Relaxed structures from a DFT study of Nb on Ce's site in CeO2 (Fm-3m)

They can include metastable forms and reference structures, such as a clean host or a free molecule. Learned potentials proposed many of the starting structures, and made any amorphous part.

A periodic cell (Ce19NbO40, charge +1), relaxed in r2SCAN:
60
Lattice="-2.7188 5.4377 8.1565 8.1565 5.4377 2.7188 -8.1565 5.4377 -2.7188" pbc="T T T"
O -7.013 6.561 -1.575
O -4.161 6.802 -1.353
Ce -2.745 8.134 -0.05
Nb 0.03 0.025 0.017
Ce -2.696 2.71 0.048
Ce -5.437 5.393 0.001
Ce 0.003 5.434 0
O -1.118 9.777 1.099
O 1.329 3.969 1.349
O -4.075 4.06 1.339
O -6.795 6.824 1.279
O -1.348 6.924 1.34
O 4.018 4.086 1.357
O -1.366 4.176 1.399
O 1.396 6.714 1.365
O -4.085 6.773 1.392
O -3.982 9.492 1.363
O 1.466 9.404 1.455
Ce -0.04 2.739 2.742
Ce 2.733 5.403 2.72
Ce -2.72 5.478 2.736
Ce -5.435 8.159 2.723
Ce 0.051 8.164 2.701
Ce -2.719 10.927 2.716
O -1.347 6.801 4.042
O -1.367 9.515 3.976
O 1.393 4.104 4.088
O 1.349 6.816 4.078
O 4.048 6.774 4.073
O -6.891 9.496 4.078
O -4.108 9.539 4.074
O 1.357 9.539 4.118
O -1.367 12.236 4.121
O -4.065 12.254 4.084
O -1.345 4.074 4.17
O -4.079 6.824 4.171
O 6.721 6.921 4.185
O -9.776 9.771 4.315
Ce -0.008 5.489 5.448
Ce -2.672 8.168 5.417
Ce 2.724 8.157 5.44
Ce -5.447 10.837 5.435
Ce 0.004 10.916 5.425
Ce -2.768 13.597 5.457
O -1.272 6.927 6.705
O 4.09 9.544 6.746
O 1.394 6.777 6.801
O -4.05 9.375 6.809
O -6.749 9.517 6.805
O 1.361 9.5 6.812
O -1.351 9.61 6.756
O -4.106 12.117 6.802
O 1.364 12.217 6.769
O -1.365 12.355 6.821
O -3.844 6.515 7.037
Ce -0.017 8.157 8.115
Ce 2.721 10.825 8.156
Ce 0.016 13.587 8.201
O 3.922 9.341 9.382
O 1.449 12.245 9.506

A periodic cell (Ce19NbO40, charge +2, atomic moments summing to 0.9 μB), relaxed in r2SCAN:
60
Lattice="-2.7188 5.4377 8.1565 8.1565 5.4377 2.7188 -8.1565 5.4377 -2.7188" pbc="T T T"
O -6.975 6.596 -1.548
O -4.16 6.79 -1.336
Nb 0.047 0.109 0.034
Ce -5.423 5.385 0.023
Ce -2.778 8.087 -0.005
Ce -2.701 2.716 0.051
O -1.112 9.765 1.005
O 1.353 3.984 1.34
O -6.794 6.823 1.285
O -4.063 4.053 1.374
O -1.353 4.162 1.405
O 1.391 6.718 1.358
O -4.084 6.768 1.413
O -1.364 6.902 1.352
O -3.986 9.48 1.359
O 1.475 9.411 1.467
Ce -0.019 2.747 2.743
Ce 2.736 5.407 2.72
Ce 0.052 8.149 2.703
Ce -5.45 8.168 2.722
Ce -2.721 10.916 2.702
Ce -2.719 5.455 2.752
O -1.373 9.51 3.946
O 1.4 4.107 4.083
O -1.353 6.792 4.056
O 1.355 6.812 4.074
O 4.063 6.771 4.071
O -6.922 9.507 4.084
O -4.124 9.536 4.076
O 1.359 9.53 4.115
O -4.053 12.24 4.071
O -1.361 12.228 4.1
O -1.345 4.062 4.179
O -4.089 6.822 4.164
O 6.761 6.901 4.154
O -9.85 9.775 4.321
Ce -0.004 5.494 5.437
Ce -2.678 8.175 5.407
Ce 2.722 8.151 5.445
Ce -5.453 10.845 5.436
Ce 0.009 10.903 5.413
Ce -2.73 13.553 5.421
O -1.295 6.91 6.74
O -1.358 9.605 6.743
O 1.389 6.784 6.803
O -4.049 9.392 6.812
O -6.744 9.511 6.813
O 1.355 9.518 6.799
O 4.069 9.525 6.812
O -4.118 12.161 6.789
O 1.359 12.227 6.767
O -1.367 12.349 6.804
O -3.861 6.511 7.013
Ce 0.007 8.169 8.114
Ce 2.68 10.877 8.126
Ce -2.721 10.877 8.153
Ce 0.007 13.59 8.207
O 3.95 9.376 9.425
O 1.35 9.508 9.501
O 1.436 12.243 9.499

A periodic cell (Ce38NbO78, charge +1), relaxed in r2SCAN:
117
Lattice="-8.1565 5.4377 8.1565 -8.1565 -8.1565 5.4377 8.1565 5.4377 8.1565" pbc="T T T"
O -1.116 -1.115 1.108
Ce -2.724 0.052 2.723
O -1.361 -1.356 3.986
O 1.349 1.359 3.978
O -4.07 -4.065 4.055
O -4.08 -1.333 4.082
O -4.089 1.381 4.089
O -1.373 1.368 4.128
Nb -8.147 -8.145 5.446
Ce -5.434 -5.428 5.386
Ce -2.718 -2.712 5.425
Ce -5.442 0.011 5.442
Ce -0.006 0.001 5.432
Ce 2.697 2.71 5.41
Ce -2.747 2.729 5.457
O -7.034 -7.029 6.563
O -6.798 -4.161 6.792
O -4.078 -4.073 6.771
O -6.799 -1.358 6.797
O -4.08 -1.359 6.795
O -1.362 -1.359 6.794
O -6.796 1.447 6.799
O -4.08 1.356 6.821
O -1.364 1.358 6.815
O 1.352 1.359 6.752
O -4.191 4.079 6.803
O -1.417 4.082 6.8
O 1.316 4.079 6.793
O 4.009 4.08 6.787
O -7.055 4.318 7.039
Ce -5.442 -2.729 8.149
Ce -8.209 -5.43 8.161
Ce -8.155 0.004 8.156
Ce -2.72 -0.006 8.166
Ce -5.437 2.714 8.208
Ce -0.006 2.719 8.151
O -9.528 -4.065 9.518
O -6.814 -4.08 9.513
O -4.088 -4.101 9.501
O -6.796 -1.378 9.514
O -4.083 -1.385 9.51
O -9.515 -1.314 9.515
O -6.788 1.31 9.524
O -4.072 1.347 9.536
O -1.347 1.357 9.519
O 1.369 1.36 9.502
O -9.509 1.465 9.513
O -4.022 4.067 9.518
O -1.325 4.076 9.514
O 1.409 4.08 9.511
O 4.186 4.085 9.513
O -1.364 -1.361 9.599
O -6.689 3.973 9.619
Ce -2.726 -2.774 10.864
Ce -8.155 -2.712 10.876
Ce -10.855 0.028 10.865
Ce -5.414 -0.022 10.885
Ce 0.05 0.003 10.868
Ce -8.106 2.714 10.877
Ce -2.701 2.689 10.883
Ce 2.742 2.742 10.864
Ce -5.433 5.385 10.877
Ce 0.003 5.431 10.873
O -9.482 -1.357 12.234
O -6.747 -1.361 12.237
O -3.971 -1.365 12.234
O -12.181 -1.347 12.231
O -1.351 1.251 12.236
O -9.501 1.363 12.229
O -6.786 1.358 12.245
O 1.37 1.412 12.224
O -1.357 4.031 12.234
O -4.082 4.053 12.228
O 1.362 4.098 12.235
O -4.089 6.771 12.22
O -1.373 6.784 12.232
O 1.342 6.8 12.235
O -4.071 1.347 12.26
O -6.8 4.078 12.276
O -1.119 -1.615 12.472
Ce -10.884 -2.718 13.593
Ce -5.434 -2.718 13.592
Ce -8.162 -0.001 13.597
Ce -2.721 0.001 13.647
Ce -5.437 2.709 13.61
Ce 0.002 2.714 13.592
Ce -2.725 5.419 13.584
Ce -0.056 8.149 13.588
O -1.494 9.388 14.818
O -12.339 -1.359 14.945
O -9.52 1.361 14.928
O -4.078 6.802 14.928
O -9.567 -1.363 14.951
O -6.833 -1.36 14.955
O -4.132 -1.358 14.963
O -6.804 1.359 14.997
O -4.078 1.354 14.975
O -1.361 1.401 14.957
O -6.805 4.078 14.954
O -4.081 4.078 14.953
O -1.355 4.073 14.952
O -1.358 6.744 14.952
O -1.463 -1.257 15.06
Ce -10.901 -0.01 16.289
Ce -5.458 0.009 16.339
Ce -8.163 2.718 16.316
Ce -2.725 2.736 16.322
Ce -5.438 5.447 16.296
Ce -2.725 8.152 16.255
O -9.525 1.353 17.61
O -6.801 4.079 17.635
O -4.073 6.808 17.646
O -4.089 1.384 17.685
O -4.084 4.102 17.677
O -6.806 1.359 17.774
Ce -5.438 2.772 19.031
O -6.691 4.189 20.294

A periodic cell (Ce38NbO78, charge +2, atomic moments summing to 0.9 μB), relaxed in r2SCAN:
117
Lattice="-8.1565 5.4377 8.1565 -8.1565 -8.1565 5.4377 8.1565 5.4377 8.1565" pbc="T T T"
O -1.115 -1.117 1.019
Ce -2.717 0.062 2.72
O -1.353 -1.344 3.952
O 1.358 1.368 4.001
O -4.063 -4.057 4.064
O -4.071 -1.326 4.083
O -4.078 1.384 4.084
O -1.372 1.38 4.117
Ce -5.422 -5.414 5.401
Ce -2.712 -2.706 5.427
Ce -5.429 0.008 5.444
Ce -0.002 0.01 5.431
Ce 2.7 2.715 5.417
Nb -8.102 -8.059 5.49
Ce -2.746 2.737 5.458
O -6.979 -6.976 6.618
O -6.795 -4.136 6.798
O -4.074 -4.067 6.772
O -4.076 -1.352 6.794
O -1.357 -1.353 6.782
O -6.798 -1.347 6.799
O -6.793 1.448 6.794
O -4.078 1.368 6.824
O -1.364 1.365 6.81
O 1.35 1.361 6.761
O -4.221 4.091 6.811
O -1.42 4.088 6.805
O 1.334 4.086 6.799
O 4.049 4.07 6.775
Ce -5.448 -2.718 8.145
Ce -8.199 -5.412 8.178
Ce -8.156 0.009 8.158
Ce -2.717 0.011 8.156
Ce -5.438 2.722 8.218
Ce -0.005 2.722 8.153
Ce -2.727 5.444 8.165
O -9.529 -4.055 9.525
O -6.816 -4.069 9.52
O -4.096 -4.078 9.496
O -6.802 -1.359 9.515
O -4.088 -1.367 9.508
O -9.515 -1.306 9.519
O -6.792 1.335 9.524
O -4.078 1.359 9.536
O -1.347 1.359 9.522
O 1.364 1.358 9.51
O -9.516 1.465 9.523
O -4.022 4.071 9.526
O -1.325 4.078 9.518
O 1.412 4.082 9.512
O 4.184 4.081 9.517
O -1.371 -1.358 9.584
O -6.696 4.017 9.617
Ce -2.76 -2.723 10.83
Ce -8.156 -2.702 10.881
Ce -10.854 0.024 10.88
Ce -5.423 -0.006 10.89
Ce 0.051 0.008 10.872
Ce -8.098 2.721 10.882
Ce -2.699 2.693 10.886
Ce 2.736 2.744 10.877
Ce -5.419 5.396 10.895
Ce 0.007 5.424 10.867
O -9.486 -1.35 12.241
O -6.748 -1.356 12.242
O -3.981 -1.359 12.227
O -12.193 -1.339 12.237
O -1.346 1.233 12.242
O -9.495 1.372 12.242
O -6.784 1.367 12.244
O 1.374 1.403 12.227
O -1.355 4.023 12.24
O -4.074 4.062 12.238
O 1.366 4.094 12.239
O -4.075 6.785 12.237
O -1.353 6.772 12.227
O 1.358 6.797 12.231
O -4.066 1.353 12.266
O -6.794 4.082 12.283
O -1.135 -1.661 12.456
Ce -5.43 -2.716 13.592
Ce -8.156 0.003 13.605
Ce -5.434 2.714 13.616
Ce 0.006 2.718 13.597
Ce -2.721 5.422 13.592
Ce -0.012 8.114 13.558
Ce -2.719 0.008 13.65
O -1.489 9.396 14.823
O -1.37 6.78 14.945
O -12.316 -1.352 14.957
O -9.554 -1.36 14.951
O -6.812 -1.361 14.951
O -4.104 -1.355 14.961
O -1.401 -1.276 15.026
O -9.515 1.366 14.953
O -6.801 1.363 15.001
O -4.074 1.353 14.976
O -1.363 1.402 14.963
O -6.809 4.077 14.97
O -4.08 4.078 14.959
O -1.351 4.09 14.957
O -4.086 6.796 14.952
O 1.016 9.753 15.198
Ce -10.895 -0.006 16.295
Ce -5.445 0.014 16.334
Ce -8.164 2.718 16.318
Ce -2.724 2.742 16.329
Ce -5.444 5.442 16.302
Ce -2.755 8.121 16.301
O -9.541 1.34 17.654
O -4.09 1.39 17.691
O -6.806 4.077 17.663
O -4.089 4.099 17.688
O -4.077 6.805 17.661
O -6.804 1.355 17.771
Ce -5.44 2.778 19.037
O -6.724 4.162 20.357

A periodic cell (Ce19NbO40, charge +2, net moment 1 μB), relaxed in HSE06:
60
Lattice="-2.7188 5.4377 8.1565 8.1565 5.4377 2.7188 -8.1565 5.4377 -2.7188" pbc="T T T"
O -6.98 6.576 -1.548
O -4.177 6.813 -1.304
Nb 0.048 0.109 0.016
Ce -5.437 5.367 0.025
Ce -2.803 8.06 0.021
Ce -2.704 2.728 0.064
O -1.116 9.789 0.945
O 1.341 3.956 1.332
O -6.791 6.838 1.27
O -4.074 4.034 1.364
O 4.044 4.095 1.354
O -1.362 4.205 1.41
O -4.088 6.744 1.436
O 1.39 6.682 1.363
O -1.364 6.938 1.358
O -3.975 9.456 1.371
O 1.5 9.36 1.498
Ce -0.02 2.747 2.736
Ce 2.738 5.4 2.714
Ce 0.067 8.135 2.711
Ce -5.454 8.174 2.727
Ce -2.732 10.93 2.696
Ce -2.718 5.455 2.765
O -1.392 9.484 3.907
O 1.426 4.124 4.08
O 4.046 6.749 4.062
O -1.36 6.765 4.063
O 1.336 6.83 4.086
O -6.95 9.5 4.088
O 1.352 9.543 4.139
O -4.153 9.555 4.082
O -1.346 12.203 4.109
O -4.019 12.256 4.055
O -1.319 4.037 4.186
O -4.091 6.841 4.183
O 6.726 6.951 4.183
O -9.857 9.802 4.314
Ce 0.009 5.511 5.446
Ce -2.666 8.186 5.406
Ce -5.45 10.838 5.446
Ce 0.015 10.903 5.407
Ce -2.691 13.531 5.4
Ce 2.729 8.159 5.452
O -1.257 6.962 6.718
O -1.354 9.65 6.724
O 1.362 12.216 6.746
O 1.422 6.782 6.815
O -4.037 9.342 6.825
O -6.733 9.539 6.811
O 1.36 9.514 6.817
O 4.077 9.536 6.8
O -4.121 12.103 6.786
O -1.364 12.393 6.807
O -3.857 6.483 7.009
Ce 0.009 8.18 8.115
Ce -2.724 10.874 8.148
Ce 2.663 10.897 8.104
Ce 0.012 13.589 8.227
O 3.91 9.313 9.385
O 1.446 12.27 9.478

A periodic cell (Ce19NbO40, charge +1), relaxed in HSE06:
60
Lattice="-2.7188 5.4377 8.1565 8.1565 5.4377 2.7188 -8.1565 5.4377 -2.7188" pbc="T T T"
O -7.027 6.523 -1.598
O -4.184 6.826 -1.327
Ce -2.756 8.127 -0.055
Nb 0.017 0.014 0.007
Ce -5.436 5.375 0.015
Ce 0.001 5.438 0.001
Ce -2.713 2.724 0.053
O -1.107 9.806 1.106
O 1.319 3.912 1.342
O -4.088 4.035 1.323
O -6.791 6.846 1.251
O -1.342 6.974 1.324
O 4.007 4.116 1.371
O -1.367 4.224 1.403
O 1.402 6.658 1.367
O -4.087 6.751 1.423
O -3.96 9.47 1.365
O 1.512 9.327 1.503
Ce 2.735 5.402 2.725
Ce -2.722 5.478 2.734
Ce 0.052 8.149 2.715
Ce -5.439 8.161 2.719
Ce -2.73 10.939 2.721
Ce -0.049 2.745 2.756
O -1.362 6.764 4.021
O -1.391 9.488 3.961
O 1.422 4.128 4.084
O 4.021 6.749 4.07
O 1.327 6.84 4.091
O -6.913 9.472 4.075
O -4.14 9.562 4.072
O 1.349 9.563 4.141
O -1.354 12.201 4.141
O -4.043 12.281 4.071
O -1.324 4.048 4.188
O -4.083 6.844 4.191
O 6.666 6.991 4.23
O -9.777 9.803 4.323
Ce 0.008 5.5 5.442
Ce -2.664 8.181 5.401
Ce 2.72 8.159 5.439
Ce -5.452 10.835 5.43
Ce 0.011 10.917 5.421
Ce -2.765 13.586 5.446
O -1.221 6.996 6.653
O 4.094 9.568 6.731
O 1.366 12.193 6.738
O 1.42 6.75 6.808
O -4.037 9.332 6.816
O 1.373 9.475 6.832
O -6.731 9.551 6.793
O -1.349 9.662 6.753
O -4.114 12.076 6.792
O -1.371 12.405 6.834
O -3.837 6.498 7.047
Ce 0 8.168 8.108
Ce 2.712 10.812 8.145
Ce 0.032 13.575 8.21
O 3.901 9.297 9.354
O 1.469 12.27 9.484

A periodic cell (Ce19NbO40, net moment 1 μB), relaxed in HSE06:
60
Lattice="-2.7188 5.4377 8.1565 8.1565 5.4377 2.7188 -8.1565 5.4377 -2.7188" pbc="T T T"
O -6.989 6.506 -1.632
O -4.176 6.837 -1.324
Ce -2.752 8.127 -0.052
Ce -2.691 2.704 0.031
Ce -5.435 5.371 0.01
Ce 0.002 5.44 0.001
Nb -0.005 10.866 0.044
O -1.121 9.752 1.115
O -6.796 6.838 1.232
O 1.34 3.9 1.333
O -1.357 6.96 1.326
O -3.965 9.464 1.349
O -4.15 4.095 1.363
O 4.014 4.097 1.365
O 1.369 6.648 1.391
O -4.088 6.77 1.428
O -1.328 4.247 1.456
O 1.489 9.32 1.507
Ce 2.732 5.394 2.717
Ce -2.73 5.477 2.732
Ce 0.044 8.137 2.711
Ce -5.438 8.161 2.711
Ce -2.729 10.937 2.728
Ce -0.056 2.744 2.758
O -1.37 6.765 4.007
O -6.922 9.467 4.045
O -1.401 9.486 3.972
O -4.156 9.565 4.042
O 1.424 4.125 4.075
O 3.989 6.71 4.112
O 1.315 6.84 4.096
O 1.323 9.555 4.143
O -4.037 12.286 4.082
O -1.325 4.048 4.22
O -4.087 6.85 4.207
O -1.361 12.207 4.192
O 6.752 6.892 4.311
O -9.773 9.819 4.338
Ce 0.011 5.502 5.435
Ce -2.658 8.206 5.4
Ce 2.723 8.162 5.433
Ce -5.447 10.844 5.428
Ce 0.009 10.918 5.423
Ce -2.772 13.594 5.459
O -1.184 7.028 6.607
O -3.976 9.424 6.742
O -6.783 9.59 6.726
O 4.101 9.563 6.742
O 1.37 12.193 6.701
O 1.432 6.75 6.81
O 1.389 9.477 6.833
O -1.316 9.679 6.765
O -4.118 12.108 6.796
O -1.378 12.415 6.857
O -3.793 6.484 7.053
Ce 0 8.165 8.105
Ce 2.708 10.809 8.138
Ce 0.025 13.572 8.208
O 3.907 9.316 9.364
O 1.396 12.207 9.416

A periodic cell (Ce19NbO40, charge +2, net moment 1 μB), relaxed in DD-RSH-CAM:
60
Lattice="-2.7188 5.4377 8.1565 8.1565 5.4377 2.7188 -8.1565 5.4377 -2.7188" pbc="T T T"
O -6.991 6.542 -1.552
O -4.197 6.867 -1.284
Nb 0.029 0.088 0.029
Ce -5.44 5.369 0.026
Ce -2.817 8.058 0.04
Ce -2.711 2.741 0.058
O -1.118 9.814 0.987
O -6.777 6.872 1.247
O 1.332 3.9 1.329
O -4.09 4.001 1.33
O -1.358 6.983 1.346
O -1.368 4.248 1.407
O 4.04 4.151 1.37
O 1.391 6.634 1.37
O -3.954 9.427 1.388
O -4.082 6.72 1.45
O 1.52 9.314 1.526
Ce -0.015 2.74 2.735
Ce 2.739 5.396 2.712
Ce 0.06 8.123 2.72
Ce -5.456 8.178 2.727
Ce -2.733 10.934 2.696
Ce -2.725 5.455 2.763
O -1.409 9.435 3.918
O -1.376 6.713 4.047
O -3.987 12.297 4.033
O 1.45 4.158 4.081
O 4.02 6.716 4.051
O 1.305 6.868 4.108
O -6.971 9.46 4.068
O -4.172 9.594 4.078
O -1.333 12.154 4.122
O -1.296 3.99 4.194
O -4.104 6.879 4.204
O 6.693 6.995 4.207
O 1.348 9.58 4.16
O -9.875 9.821 4.321
Ce 0.018 5.52 5.447
Ce -2.66 8.183 5.403
Ce 2.733 8.161 5.449
Ce -5.449 10.835 5.44
Ce 0.022 10.902 5.411
Ce -2.666 13.517 5.38
O -1.224 7.005 6.687
O -1.349 9.693 6.73
O 1.367 12.177 6.726
O 1.448 6.746 6.825
O -4.026 9.299 6.83
O 1.376 9.477 6.838
O -6.726 9.596 6.794
O 4.085 9.577 6.76
O -4.125 12.064 6.78
O -1.365 12.434 6.817
O -3.86 6.443 7.017
Ce 0.016 8.189 8.121
Ce -2.723 10.869 8.15
Ce 2.664 10.906 8.09
Ce 0.013 13.594 8.23
O 3.895 9.27 9.348
O 1.458 12.324 9.452

A periodic cell (Ce19NbO40, charge +1), relaxed in DD-RSH-CAM:
60
Lattice="-2.7188 5.4377 8.1565 8.1565 5.4377 2.7188 -8.1565 5.4377 -2.7188" pbc="T T T"
Nb -8.156 5.442 -2.712
O -7.041 6.489 -1.608
O -4.204 6.884 -1.307
Ce -2.758 8.128 -0.062
Ce -2.713 2.742 0.049
Ce -5.437 5.375 0.015
Ce 0.002 5.44 0.001
O -1.105 9.831 1.112
O -6.782 6.886 1.222
O 1.31 3.859 1.336
O -4.107 4.001 1.299
O -1.334 7.024 1.313
O 4 4.166 1.372
O -1.379 4.281 1.405
O 1.407 6.6 1.381
O -3.933 9.43 1.376
O -4.088 6.714 1.451
O 1.546 9.276 1.529
Ce 2.742 5.389 2.731
Ce -2.727 5.488 2.741
Ce 0.053 8.141 2.712
Ce -5.435 8.157 2.724
Ce -2.734 10.942 2.719
Ce -0.059 2.752 2.762
O -1.411 9.432 3.947
O -1.369 6.714 4.008
O -4.019 12.317 4.047
O 1.452 4.163 4.092
O 3.995 6.715 4.062
O 1.301 6.876 4.107
O -6.941 9.433 4.064
O -4.166 9.599 4.072
O -1.306 3.995 4.21
O -4.09 6.882 4.225
O 1.345 9.603 4.166
O -1.343 12.147 4.15
O 6.627 7.044 4.26
O -9.778 9.83 4.327
Ce 0.016 5.505 5.439
Ce -2.655 8.184 5.4
Ce 2.718 8.158 5.435
Ce -5.459 10.831 5.424
Ce 0.015 10.925 5.42
Ce -2.764 13.572 5.441
O -1.193 7.035 6.622
O 4.096 9.601 6.706
O 1.374 12.151 6.712
O 1.444 6.716 6.811
O -4.027 9.29 6.821
O -6.723 9.603 6.781
O -1.337 9.716 6.755
O -4.118 12.028 6.777
O -1.38 12.459 6.844
O 1.39 9.435 6.86
O -3.835 6.48 7.054
Ce -0.007 8.174 8.112
Ce 2.721 10.806 8.142
Ce 0.041 13.565 8.216
O 3.886 9.258 9.329
O 1.491 12.321 9.464

A periodic cell (Ce19NbO40, net moment 1 μB), relaxed in DD-RSH-CAM:
60
Lattice="-2.7188 5.4377 8.1565 8.1565 5.4377 2.7188 -8.1565 5.4377 -2.7188" pbc="T T T"
O -6.995 6.483 -1.646
O -4.193 6.876 -1.301
Ce -2.758 8.13 -0.054
Ce -2.692 2.713 0.026
Ce -5.437 5.368 0.017
Nb -0.005 10.866 0.034
O -1.109 9.775 1.116
O -6.785 6.869 1.2
O 1.326 3.855 1.334
O -1.351 7.004 1.311
O -4.182 4.077 1.357
O 4.002 4.137 1.376
O 1.362 6.606 1.404
O -3.939 9.442 1.358
O -1.336 4.289 1.458
O -4.088 6.748 1.451
O 1.522 9.278 1.53
Ce 2.736 5.394 2.72
Ce -2.736 5.48 2.729
Ce 0.037 8.126 2.713
Ce -5.439 8.164 2.711
Ce -2.735 10.943 2.724
Ce -0.058 2.744 2.764
O -1.375 6.712 3.992
O -6.95 9.435 4.043
O -1.432 9.438 3.957
O -4.188 9.597 4.033
O 1.45 4.157 4.081
O 3.97 6.689 4.101
O 1.292 6.874 4.115
O -4.012 12.318 4.064
O -1.295 3.995 4.232
O -4.097 6.883 4.228
O 1.303 9.585 4.16
O -1.35 12.157 4.203
O 6.721 6.932 4.326
O -9.779 9.837 4.335
Ce 0.018 5.505 5.438
Ce -2.656 8.199 5.395
Ce 2.725 8.165 5.433
Ce -5.446 10.839 5.429
Ce 0.014 10.918 5.422
Ce -2.766 13.587 5.455
O -1.157 7.065 6.582
O -3.956 9.391 6.735
O -6.757 9.624 6.731
O 4.116 9.594 6.734
O 1.373 12.163 6.67
O 1.45 6.717 6.82
O -1.299 9.718 6.775
O -4.121 12.073 6.787
O 1.413 9.443 6.859
O -1.391 12.456 6.875
O -3.79 6.467 7.047
Ce 0.003 8.17 8.116
Ce 2.711 10.808 8.136
Ce -2.72 10.876 8.155
Ce 0.03 13.573 8.209
O 3.887 9.287 9.347
O 1.397 12.239 9.382
